Relaxed structures: CuSbSe

In CuSbSe, every Se atom was replaced by S or Te. Each began in the structure of CuSbSe, and the atoms and the lattice relaxed within its symmetry.

CuSbSe (Pmn21), relaxed in PBEsol (VASP):
{"group": "Pmn2_1", "cell": {"a": 3.826, "b": 5.187, "c": 6.251}, "sites": [["Cu", "2a", 0, 0.2161, 0.9994], ["Sb", "2a", 0, 0.4638, 0.3708], ["Se", "2a", 0, 0.0504, 0.6268]]}

CuSbTe (Pmn21), relaxed in PBEsol (VASP):
{"group": "Pmn2_1", "cell": {"a": 3.995, "b": 5.294, "c": 6.6}, "sites": [["Cu", "2a", 0, 0.2478, 0.0013], ["Sb", "2a", 0, 0.473, 0.3624], ["Te", "2a", 0, 0.0386, 0.6333]]}

CuSbS (Pmn21), held on the lattice of CuSbSe, relaxed in r2SCAN (VASP):
{"group": "Pmn2_1", "cell": {"a": 3.845, "b": 5.268, "c": 6.336}, "sites": [["Cu", "2a", 0, 0.202, 0.9977], ["S", "2a", 0, 0.0633, 0.6156], ["Sb", "2a", 0, 0.4461, 0.3837]]}

CuSbS (Pmn21), held on the lattice of CuSbSe, relaxed in PBEsol (VASP):
{"group": "Pmn2_1", "cell": {"a": 3.826, "b": 5.187, "c": 6.251}, "sites": [["Cu", "2a", 0, 0.1913, 0.9967], ["S", "2a", 0, 0.0576, 0.6187], ["Sb", "2a", 0, 0.4551, 0.3816]]}
